Relaxed structures: RuRh2CoAl4

Films of RuRh2CoAl4 with (110) faces were cut to different thicknesses. Each has the bulk's composition, and bare surfaces. The in-plane lattice was held at the bulk's, and all atoms relaxed.

The (110) surface of RuRh2CoAl4 (P4mm), 4.2 Å film, relaxed in PBEsol (VASP):
16
Lattice="11.7323 0 0 0 4.1613 0 0 0 15.0807" pbc="T T F"
Al 5.824 2.081 6.449
Rh 1.539 0 6.543
Ru 7.253 0 6.509
Rh 10.269 0 6.543
Al 0.025 2.081 6.48
Al 2.991 2.081 6.458
Al 8.754 2.081 6.483
Co 4.408 0 6.673
Co 4.408 2.081 8.408
Rh 1.539 2.081 8.537
Rh 10.269 2.081 8.538
Al 0.025 0 8.6
Al 2.991 0 8.622
Al 5.824 0 8.631
Al 8.754 0 8.598
Ru 7.253 2.081 8.572

The (110) surface of RuRh2CoAl4 (P4mm), 6.2 Å film, relaxed in PBEsol (VASP):
24
Lattice="11.7323 0 0 0 4.1613 0 0 0 17.1615" pbc="T T F"
Al 0.026 2.081 6.444
Ru 7.253 0 6.5
Al 3.031 2.081 6.49
Al 5.788 2.081 6.511
Al 8.75 2.081 6.467
Rh 1.538 0 6.574
Co 4.402 0 6.645
Rh 10.274 0 6.56
Al 0.018 0 8.581
Al 3.021 0 8.581
Al 5.824 0 8.581
Al 8.736 0 8.581
Rh 1.518 2.081 8.581
Co 4.386 2.081 8.581
Ru 7.283 2.081 8.581
Rh 10.282 2.081 8.581
Co 4.402 0 10.517
Rh 1.538 0 10.588
Rh 10.274 0 10.602
Ru 7.253 0 10.662
Al 0.026 2.081 10.717
Al 3.031 2.081 10.672
Al 5.788 2.081 10.651
Al 8.75 2.081 10.695

The (110) surface of RuRh2CoAl4 (P4mm), 8.3 Å film, relaxed in PBEsol (VASP):
32
Lattice="11.7323 0 0 0 4.1613 0 0 0 19.2422" pbc="T T F"
Al 0.036 2.081 6.427
Al 8.758 2.081 6.44
Ru 7.243 0 6.486
Rh 10.27 0 6.545
Al 3.027 2.081 6.489
Al 5.771 2.081 6.511
Rh 1.549 0 6.579
Co 4.406 0 6.665
Al 0.017 0 8.554
Al 3.025 0 8.596
Al 5.817 0 8.598
Al 8.739 0 8.551
Rh 1.515 2.081 8.605
Co 4.385 2.081 8.623
Ru 7.286 2.081 8.585
Rh 10.281 2.081 8.598
Rh 1.515 0 10.637
Co 4.385 0 10.62
Rh 10.281 0 10.644
Al 3.025 2.081 10.646
Al 5.817 2.081 10.644
Ru 7.286 0 10.657
Al 0.017 2.081 10.688
Al 8.739 2.081 10.691
Co 4.406 2.081 12.577
Al 5.771 0 12.731
Rh 1.549 2.081 12.663
Rh 10.27 2.081 12.697
Al 0.036 0 12.816
Al 3.027 0 12.753
Al 8.758 0 12.803
Ru 7.243 2.081 12.756

The (110) surface of RuRh2CoAl4 (P4mm), 10.4 Å film, relaxed in PBEsol (VASP):
40
Lattice="11.7323 0 0 0 4.1613 0 0 0 21.3229" pbc="T T F"
Al 0.043 2.081 6.422
Al 8.746 2.081 6.422
Ru 7.237 0 6.478
Rh 10.272 0 6.543
Al 3.034 2.081 6.489
Al 5.764 2.081 6.497
Rh 1.556 0 6.591
Co 4.399 0 6.681
Al 0.016 0 8.55
Al 8.731 0 8.536
Al 3.031 0 8.613
Al 5.819 0 8.601
Rh 1.521 2.081 8.614
Co 4.387 2.081 8.64
Ru 7.278 2.081 8.562
Rh 10.28 2.081 8.588
Rh 1.511 0 10.661
Co 4.392 0 10.661
Ru 7.293 0 10.661
Rh 10.278 0 10.661
Al 0.011 2.081 10.661
Al 3.04 2.081 10.661
Al 5.831 2.081 10.661
Al 8.727 2.081 10.661
Al 3.031 0 12.71
Al 5.819 0 12.722
Rh 1.521 2.081 12.709
Co 4.387 2.081 12.683
Rh 10.28 2.081 12.735
Al 0.016 0 12.773
Al 8.731 0 12.786
Ru 7.278 2.081 12.761
Co 4.399 0 14.642
Rh 1.556 0 14.732
Ru 7.237 0 14.845
Rh 10.272 0 14.78
Al 3.034 2.081 14.834
Al 5.764 2.081 14.826
Al 0.043 2.081 14.901
Al 8.746 2.081 14.901
